Crystal record: CaLaGaS4 (P21/m)

CaLaGaS4 was built from BaLaAlS4 (P21/m) by replacing Ba by Ca, then replacing Al by Ga.

How was it computed?
We optimised the atoms and lattice with plane-wave HSE06 in VASP, keeping the symmetry. For comparison we relaxed it with r2SCAN (VASP) and the machine-learned potential SevenNet-l3i5.

Computing times, on virtual CPUs of a shared Intel Xeon server
Method | k-points | One run
HSE06 (VASP) | 2×2×2 | 11 min on 16 CPUs
r2SCAN (VASP) | 4×4×4 | 2.9 min on 12 CPUs
LAK (VASP) | 4×4×4 | 7.8 min on 6 CPUs
PBEsol0 (VASP) | 2×2×2 | 2.6 min on 16 CPUs
SevenNet-l3i5 | n/a | under 1 s on 1 CPU
One run is the wall time to compute the 14-atom cell from scratch, at fixed geometry with those k-points, plus any analysis of its bands, orbitals and charges, which differs between methods. Semilocal runs correct the energies, forces and stresses of HSE06 (VASP) for a coarse k-mesh, and a single run's time leaves them out.

A machine-learned potential finds that this structure, once disturbed, distorts and gains at least 19 meV per atom. The formation energy's elemental references include the S8 molecule. The HSE06 k-mesh is coarse, which can put its gap about 0.1 eV off.

Where are the atoms?
The crystal is monoclinic (P21/m). Its primitive cell in POSCAR format:
CaLaGaS4
1.0
6.6001 0 0.1031
0 6.6696 0
-2.4375 0 7.4752
Ga S Ca La
2 8 2 2
Direct
0.7426 0.25 0.8026
0.2574 0.75 0.1974
0.9442 0.25 0.6193
0.0558 0.75 0.3807
0.9292 0.25 0.0952
0.0708 0.75 0.9048
0.4949 0.0045 0.2548
0.5051 0.9955 0.7452
0.5051 0.5045 0.7452
0.4949 0.4955 0.2548
0.25 0.25 0.4367
0.75 0.75 0.5633
0.2782 0.25 0.9438
0.7218 0.75 0.0562

What does the calculation predict?
Property | HSE06 | r2SCAN | SevenNet-l3i5
Band gap (eV) | 2.42 | 1.91 | n/a
Formation energy (eV/atom) | −1.746 | −1.852 | −1.594
Volume per atom (Å³) | 23.62 | 23.59 | 23.87
Harmonic-mean electron mass (m_e) | n/a | 0.559 | n/a

In HSE06 the gap is indirect; the valence edge is mainly S p; the conduction edge is mainly La d and Ca d. PBEsol in the program VASP disagrees on the band gap, giving 1.25 eV. The hybrid PBEsol0 in the program VASP disagrees on the band gap, giving 3.04 eV.

What is known of its stability?
At 0 K, SevenNet-l3i5 finds it unstable, with imaginary vibration at the zone centre (down to 79i cm⁻¹).